Relaxed structures: HfPt

One point defect at a time was put into HfPt: Hf vacancy; Pt-on-Hf antisite; Pt vacancy. The perfect cell has 24 atoms. Its lattice was held, and the atoms relaxed.

HfPt (Cmcm), relaxed in r2SCAN:
{"group": "Cmcm", "cell": {"a": 3.389, "b": 10.313, "c": 4.272}, "sites": [["Hf", "4c", 0, 0.1421, 0.25], ["Pt", "4c", 0, 0.4073, 0.25]]}

A neutral Hf vacancy in HfPt (Cmcm), 24-atom cell, relaxed in r2SCAN:
{"group": "Imm2", "cell": {"a": 8.544, "b": 10.166, "c": 10.313}, "sites": [["Hf", "2a", 0, 0, 0.231], ["Hf", "4c", 0.2374, 0.5, 0.0132], ["Hf", "4d", 0, 0.1688, 0.7322], ["Hf", "4d", 0, 0.3311, 0.2348], ["Hf", "8e", 0.2466, 0.3339, 0.5194], ["Pt", "2a", 0, 0, 0.9682], ["Pt", "2b", 0, 0.5, 0.4569], ["Pt", "4c", 0.2454, 0, 0.7799], ["Pt", "4d", 0, 0.1591, 0.4722], ["Pt", "4d", 0, 0.3237, 0.9679], ["Pt", "8e", 0.2459, 0.1696, 0.2833]]}

A neutral Hf vacancy in HfPt (Cmcm), 24-atom cell, relaxed in PBEsol:
{"group": "Imm2", "cell": {"a": 8.538, "b": 10.06, "c": 10.238}, "sites": [["Hf", "2a", 0, 0, 0.2298], ["Hf", "4c", 0.2366, 0.5, 0.0138], ["Hf", "4d", 0, 0.1691, 0.7314], ["Hf", "4d", 0, 0.3307, 0.2347], ["Hf", "8e", 0.2459, 0.3337, 0.5198], ["Pt", "2a", 0, 0, 0.9665], ["Pt", "2b", 0, 0.5, 0.4576], ["Pt", "4c", 0.2462, 0, 0.7811], ["Pt", "4d", 0, 0.1577, 0.4705], ["Pt", "4d", 0, 0.323, 0.9674], ["Pt", "8e", 0.2469, 0.1686, 0.2841]]}

A neutral Pt-on-Hf antisite in HfPt (Cmcm), 24-atom cell, relaxed in r2SCAN:
{"group": "Imm2", "cell": {"a": 8.544, "b": 10.166, "c": 10.313}, "sites": [["Hf", "2a", 0, 0, 0.2329], ["Hf", "4c", 0.2448, 0, 0.5187], ["Hf", "4d", 0, 0.1734, 0.7342], ["Hf", "4d", 0, 0.3333, 0.2325], ["Hf", "8e", 0.25, 0.3347, 0.5187], ["Pt", "2a", 0, 0, 0.9702], ["Pt", "2b", 0, 0.5, 0.4533], ["Pt", "2b", 0, 0.5, 0.7175], ["Pt", "4c", 0.2426, 0, 0.7816], ["Pt", "4d", 0, 0.1703, 0.469], ["Pt", "4d", 0, 0.3377, 0.968], ["Pt", "8e", 0.2461, 0.1636, 0.2858]]}

A neutral Pt-on-Hf antisite in HfPt (Cmcm), 24-atom cell, relaxed in PBEsol:
{"group": "Imm2", "cell": {"a": 8.538, "b": 10.06, "c": 10.238}, "sites": [["Hf", "2a", 0, 0, 0.2328], ["Hf", "4c", 0.2415, 0, 0.5197], ["Hf", "4d", 0, 0.1751, 0.7342], ["Hf", "4d", 0, 0.3334, 0.2311], ["Hf", "8e", 0.2493, 0.1655, 0.019], ["Pt", "2a", 0, 0, 0.9689], ["Pt", "2b", 0, 0.5, 0.4525], ["Pt", "2b", 0, 0.5, 0.7176], ["Pt", "4c", 0.2427, 0, 0.783], ["Pt", "4d", 0, 0.1725, 0.4677], ["Pt", "4d", 0, 0.3411, 0.9665], ["Pt", "8e", 0.2463, 0.1627, 0.287]]}

A neutral Pt vacancy in HfPt (Cmcm), 24-atom cell, relaxed in r2SCAN:
{"group": "Imm2", "cell": {"a": 8.544, "b": 10.166, "c": 10.313}, "sites": [["Hf", "2a", 0, 0, 0.226], ["Hf", "2b", 0, 0.5, 0.7458], ["Hf", "4c", 0.24, 0.5, 0.0191], ["Hf", "4d", 0, 0.1677, 0.7311], ["Hf", "4d", 0, 0.3306, 0.2369], ["Hf", "8e", 0.2429, 0.3319, 0.5133], ["Pt", "2a", 0, 0, 0.9624], ["Pt", "4c", 0.2394, 0.5, 0.2901], ["Pt", "4d", 0, 0.1577, 0.4666], ["Pt", "4d", 0, 0.3228, 0.9695], ["Pt", "8e", 0.2471, 0.3364, 0.7798]]}

A neutral Pt vacancy in HfPt (Cmcm), 24-atom cell, relaxed in PBEsol:
{"group": "Imm2", "cell": {"a": 8.538, "b": 10.06, "c": 10.238}, "sites": [["Hf", "2a", 0, 0, 0.224], ["Hf", "2b", 0, 0.5, 0.7455], ["Hf", "4c", 0.2364, 0.5, 0.0193], ["Hf", "4d", 0, 0.1666, 0.7301], ["Hf", "4d", 0, 0.3301, 0.2366], ["Hf", "8e", 0.2394, 0.333, 0.5138], ["Pt", "2a", 0, 0, 0.961], ["Pt", "4c", 0.2392, 0.5, 0.2902], ["Pt", "4d", 0, 0.1554, 0.4655], ["Pt", "4d", 0, 0.3181, 0.9691], ["Pt", "8e", 0.2469, 0.3362, 0.7815]]}
